Ga5N2P2As (C2)

This crystal was derived from Ga5N2P2As (Imm2; itself made from GaP by substitution) by rearranging the P and As atoms into a pattern of space group C2.

r2SCAN: meta-GGA DFT (VASP), gave the structure
HSE06: hybrid DFT (VASP), at the r2SCAN geometry
PBEsol: plane-wave DFT (VASP), relaxed for itself

Computing times, on virtual CPUs of a shared Intel Xeon server
Method | k-points | One run
r2SCAN (VASP) | 4×4×4 | 3.2 min on 12 CPUs
PBEsol (VASP) | 4×4×4 | 3.3 min on 4 CPUs
HSE06 (VASP) | 3×3×3 | 21 min on 16 CPUs
One run is the wall time to compute the 20-atom cell from scratch, at fixed geometry with those k-points, plus any analysis of its bands, orbitals and charges, which differs between methods.

The formation energy's elemental references include orthorhombic P.

The crystal is monoclinic, C2 (No. 5), with a = 5.165 Å, b = 24.959 Å, c = 5.167 Å, β = 90.0°. Its sites are N 2a (0, 0.4888, 0), 2b (0, 0.9888, 1/2), 2a (0, 0.9162, 0), 2b (0, 0.4166, 1/2); P 2a (0, 0.0856, 0), 2b (0, 0.5848, 1/2), 2a (0, 0.7005, 0), 2a (0, 0.3183, 0); As 2b (0, 0.2007, 1/2), 2b (0, 0.8173, 1/2); Ga 4c (0.249, 0.2594, 0.237), 4c (0.243, 0.6417, 0.246), 4c (0.248, 0.0283, 0.251), 4c (0.251, 0.4526, 0.250), 4c (0.245, 0.3767, 0.752).

At 0 K, the machine-learned potential PET-OMat-S+D3(BJ) finds no imaginary vibration in a supercell of 80 atoms.

Band gap (eV): r2SCAN gives 0.91, HSE06 gives 1.39, PBEsol gives 0.50
Formation energy (eV/atom): r2SCAN gives −0.358, PBEsol gives −0.276
Volume per atom (Å³): r2SCAN gives 16.65, PBEsol gives 16.54
Harmonic-mean electron mass (m_e): r2SCAN gives 0.108, PBEsol gives 0.073
Harmonic-mean hole mass (m_e): r2SCAN gives 0.23, PBEsol gives 0.16

In r2SCAN the gap is direct in this ordered cell; the valence edge is mainly P p and As p.